Relaxed structures: Co5Ni3Cu2

One point defect at a time was put into Co5Ni3Cu2: Ni vacancy (next to 4 Co, 2 Cu and 6 Ni); Cu vacancy (next to 6 Co, 2 Cu and 4 Ni); Ni-on-Cu antisite (next to 8 Co, 2 Cu and 2 Ni). The perfect cell has 40 atoms. Its lattice was held, and the atoms relaxed.

Co5Ni3Cu2 (Pm), spin-polarized, relaxed in r2SCAN:
{"group": "Pm", "cell": {"a": 2.456, "b": 4.035, "c": 10.972, "beta": 96.43}, "sites": [["Co", "1a", 0.0668, 0, 0.1334], ["Co", "1a", 0.2675, 0, 0.5345], ["Co", "1a", 0.8685, 0, 0.7374], ["Co", "1b", 0.5309, 0.5, 0.0618], ["Co", "1b", 0.7327, 0.5, 0.4653], ["Cu", "1b", 0.1326, 0.5, 0.2653], ["Cu", "1b", 0.3333, 0.5, 0.6668], ["Ni", "1a", 0.4668, 0, 0.9337], ["Ni", "1a", 0.6671, 0, 0.3344], ["Ni", "1b", 0.9338, 0.5, 0.8674]]}

Co5Ni3Cu2 (started in Pm), spin-polarized, relaxed in PBEsol (doubtful: it relaxed to a cell whose proportions differ from the given one's by over 8%):
{"group": "Amm2", "cell": {"a": 4.01, "b": 2.46, "c": 21.452}, "sites": [["Co", "2a", 0, 0, 0.0662], ["Co", "2a", 0, 0, 0.2677], ["Co", "2a", 0, 0, 0.8671], ["Co", "2b", 0.5, 0, 0.5315], ["Co", "2b", 0.5, 0, 0.7334], ["Cu", "2b", 0.5, 0, 0.1328], ["Cu", "2b", 0.5, 0, 0.3336], ["Ni", "2a", 0, 0, 0.4665], ["Ni", "2a", 0, 0, 0.6669], ["Ni", "2b", 0.5, 0, 0.9339]]}

A neutral Ni vacancy (next to 4 Co, 2 Cu and 6 Ni) in Co5Ni3Cu2 (Pm), 40-atom cell, spin-polarized, relaxed in r2SCAN:
39
Lattice="4.0353 4.9115 0 -4.0353 4.9115 0 0 -1.2279 10.903" pbc="T T T"
Ni 0.007 1.218 0.742
Ni -0.007 3.694 0.742
Ni -0.007 6.129 0.742
Ni 0.007 8.605 0.742
Ni 2.018 2.424 1.445
Ni -2.018 2.487 1.442
Ni 2.018 4.911 1.422
Co 0.004 0 2.859
Co 0 2.456 2.85
Co -0.004 4.911 2.859
Co 0 7.367 2.85
Cu -2.018 3.696 3.597
Cu 2.018 3.681 3.621
Cu -2.018 6.127 3.6
Cu 2.018 6.143 3.62
Co 0.005 1.228 5.07
Co -0.006 3.683 5.068
Co -0.005 6.14 5.07
Co 0.006 8.594 5.068
Co -2.018 2.457 5.83
Co 2.018 2.455 5.829
Co -2.018 4.91 5.81
Co 2.018 4.912 5.825
Ni -0.001 -0.001 7.256
Ni 0.001 2.457 7.257
Ni 0.001 4.911 7.256
Ni -0.001 7.368 7.257
Cu -2.018 3.685 8.019
Cu 2.018 3.683 8.012
Cu -2.018 6.135 8.012
Cu 2.018 6.144 8.017
Co 0.001 1.228 9.459
Co 0.006 3.684 9.468
Co -0.001 6.139 9.459
Co -0.006 8.596 9.468
Co 2.018 2.45 10.229
Co 2.018 4.917 10.231
Co -2.018 2.462 10.255
Co -2.018 4.906 10.257

A neutral Ni vacancy (next to 4 Co, 2 Cu and 6 Ni) in Co5Ni3Cu2 (Pm), 40-atom cell, spin-polarized, relaxed in PBEsol (doubtful: it relaxed to a cell whose proportions differ from the given one's by over 8%):
39
Lattice="4.0102 4.9199 0 -4.0102 4.9199 0 0 -1.23 10.7261" pbc="T T T"
Ni 0.023 1.214 0.738
Ni -0.022 3.704 0.737
Ni -0.023 6.134 0.738
Ni 0.022 8.624 0.737
Ni 2.005 2.447 1.41
Ni -2.005 2.473 1.409
Ni 2.005 4.92 1.411
Co -0.013 -0.001 2.849
Co 0 2.46 2.836
Co 0.013 4.919 2.849
Co 0 7.38 2.836
Cu -2.005 3.71 3.515
Cu -2.005 6.13 3.515
Cu 2.005 3.682 3.566
Cu 2.005 6.157 3.564
Co 0.008 1.231 4.975
Co -0.006 3.688 4.977
Co -0.008 6.151 4.975
Co 0.006 8.608 4.977
Co -2.005 2.463 5.712
Co 2.005 2.456 5.716
Co -2.005 4.92 5.697
Co 2.005 4.923 5.719
Ni -0.001 0 7.144
Ni 0.001 2.459 7.146
Ni 0.001 4.92 7.144
Ni -0.001 7.379 7.146
Cu -2.005 3.692 7.873
Cu 2.005 3.689 7.879
Cu -2.005 6.144 7.885
Cu 2.005 6.157 7.886
Co 0 1.23 9.32
Co -0.002 3.69 9.32
Co 0 6.15 9.32
Co 0.002 8.61 9.32
Co -2.005 2.483 10.071
Co 2.005 2.46 10.06
Co -2.005 4.899 10.071
Co 2.005 4.921 10.059

A neutral Cu vacancy (next to 6 Co, 2 Cu and 4 Ni) in Co5Ni3Cu2 (Pm), 40-atom cell, spin-polarized, relaxed in r2SCAN:
39
Lattice="4.0353 4.9115 0 -4.0353 4.9115 0 0 -1.2279 10.903" pbc="T T T"
Ni -0.002 1.224 0.709
Ni 0.002 3.687 0.708
Ni 0.002 6.136 0.709
Ni -0.002 8.598 0.708
Ni -2.018 2.456 1.439
Ni 2.018 2.454 1.437
Ni -2.018 4.91 1.447
Ni 2.018 4.912 1.447
Co -0.001 0.001 2.862
Co 0 2.455 2.855
Co 0.001 4.913 2.862
Co 0 7.367 2.855
Cu -2.018 3.683 3.647
Cu 2.018 3.682 3.634
Cu -2.018 6.14 3.643
Cu 2.018 6.142 3.645
Co 0 1.228 5.083
Co 0.009 3.684 5.09
Co 0 6.14 5.083
Co -0.009 8.596 5.09
Co 2.018 2.458 5.844
Co 2.018 4.91 5.843
Co -2.018 2.475 5.87
Co -2.018 4.894 5.869
Ni 0.015 -0.007 7.271
Ni -0.015 2.463 7.271
Ni -0.015 4.904 7.271
Ni 0.015 7.375 7.271
Cu 2.018 3.684 8.014
Cu -2.018 6.076 8.017
Cu 2.018 6.203 8.016
Co 0 1.227 9.441
Co -0.079 3.683 9.4
Co 0 6.139 9.441
Co 0.079 8.595 9.4
Co -2.018 2.458 10.22
Co 2.018 2.466 10.208
Co -2.018 4.907 10.221
Co 2.018 4.902 10.208

A neutral Cu vacancy (next to 6 Co, 2 Cu and 4 Ni) in Co5Ni3Cu2 (Pm), 40-atom cell, spin-polarized, relaxed in PBEsol (doubtful: it relaxed to a cell whose proportions differ from the given one's by over 8%):
39
Lattice="4.0102 4.9199 0 -4.0102 4.9199 0 0 -1.23 10.7261" pbc="T T T"
Ni 0 1.227 0.708
Ni 0.001 3.692 0.707
Ni 0 6.147 0.708
Ni -0.001 8.612 0.707
Ni -2.005 2.463 1.407
Ni 2.005 2.457 1.408
Ni -2.005 4.92 1.415
Ni 2.005 4.921 1.415
Co 0.002 2.46 2.845
Co -0.002 7.38 2.845
Co -0.002 -0.001 2.85
Co 0.002 4.919 2.85
Cu -2.005 3.69 3.574
Cu 2.005 3.689 3.576
Cu -2.005 6.146 3.581
Cu 2.005 6.155 3.579
Co 0 1.23 4.992
Co 0.004 3.69 4.998
Co 0 6.15 4.992
Co -0.004 8.609 4.998
Co -2.005 2.484 5.748
Co 2.005 2.455 5.738
Co -2.005 4.897 5.748
Co 2.005 4.927 5.737
Ni 0.021 -0.014 7.161
Ni -0.02 2.473 7.16
Ni -0.021 4.906 7.161
Ni 0.02 7.393 7.16
Cu 2.005 3.691 7.876
Cu -2.005 6.095 7.878
Cu 2.005 6.207 7.878
Co 0 1.229 9.299
Co -0.054 3.689 9.258
Co 0 6.149 9.299
Co 0.054 8.609 9.258
Co -2.005 2.472 10.031
Co 2.005 2.467 10.033
Co -2.005 4.91 10.031
Co 2.005 4.914 10.032

A neutral Ni-on-Cu antisite (next to 8 Co, 2 Cu and 2 Ni) in Co5Ni3Cu2 (Pm), 40-atom cell, spin-polarized, relaxed in r2SCAN:
40
Lattice="4.0353 4.9115 0 -4.0353 4.9115 0 0 -1.2279 10.903" pbc="T T T"
Ni 0 1.228 0.727
Ni -0.002 3.683 0.724
Ni 0 6.139 0.727
Ni 0.002 8.595 0.724
Ni 2.018 2.456 1.446
Ni 2.018 4.91 1.446
Ni -2.018 2.458 1.454
Ni -2.018 4.91 1.453
Co 0.022 -0.005 2.87
Co -0.022 2.461 2.871
Co -0.022 4.907 2.87
Co 0.022 7.373 2.871
Ni -2.018 3.684 3.643
Cu 2.018 3.684 3.636
Cu -2.018 6.146 3.629
Cu 2.018 6.133 3.628
Co 0 1.228 5.072
Co -0.017 3.683 5.082
Co 0 6.139 5.072
Co 0.017 8.594 5.082
Co -2.018 2.457 5.808
Co 2.018 2.456 5.828
Co -2.018 4.911 5.808
Co 2.018 4.912 5.826
Ni -0.001 0 7.256
Ni 0.001 2.456 7.257
Ni 0.001 4.911 7.256
Ni -0.001 7.368 7.257
Cu -2.018 3.684 8
Cu 2.018 3.684 8.011
Cu -2.018 6.139 8.007
Cu 2.018 6.14 8.007
Co 0 1.227 9.449
Co -0.002 3.683 9.449
Co 0 6.139 9.449
Co 0.002 8.595 9.449
Co -2.018 2.456 10.229
Co 2.018 2.456 10.232
Co -2.018 4.912 10.227
Co 2.018 4.91 10.23

A neutral Ni-on-Cu antisite (next to 8 Co, 2 Cu and 2 Ni) in Co5Ni3Cu2 (Pm), 40-atom cell, spin-polarized, relaxed in PBEsol (doubtful: it relaxed to a cell whose proportions differ from the given one's by over 8%):
40
Lattice="4.0102 4.9199 0 -4.0102 4.9199 0 0 -1.23 10.7261" pbc="T T T"
Ni 0 1.23 0.722
Ni 0 3.69 0.718
Ni 0 6.15 0.722
Ni 0 8.609 0.718
Ni -2.005 2.464 1.424
Ni 2.005 2.46 1.416
Ni -2.005 4.916 1.423
Ni 2.005 4.919 1.416
Co 0.02 -0.003 2.855
Co -0.02 2.463 2.855
Co -0.02 4.917 2.855
Co 0.02 7.383 2.855
Ni -2.005 3.69 3.58
Cu 2.005 3.69 3.569
Cu 2.005 6.146 3.566
Cu -2.005 6.154 3.565
Co 0 1.23 4.982
Co -0.018 3.69 4.984
Co 0 6.15 4.982
Co 0.018 8.61 4.984
Co -2.005 2.464 5.705
Co 2.005 2.462 5.716
Co -2.005 4.916 5.705
Co 2.005 4.918 5.716
Ni 0 -0.001 7.143
Ni 0 2.46 7.144
Ni 0 4.919 7.143
Ni 0 7.38 7.144
Cu -2.005 3.69 7.871
Cu 2.005 3.69 7.875
Cu 2.005 6.149 7.873
Cu -2.005 6.151 7.873
Co 0 1.23 9.304
Co -0.001 3.69 9.306
Co 0 6.15 9.304
Co 0.001 8.61 9.306
Co -2.005 4.921 10.049
Co -2.005 2.46 10.051
Co 2.005 2.461 10.053
Co 2.005 4.92 10.051
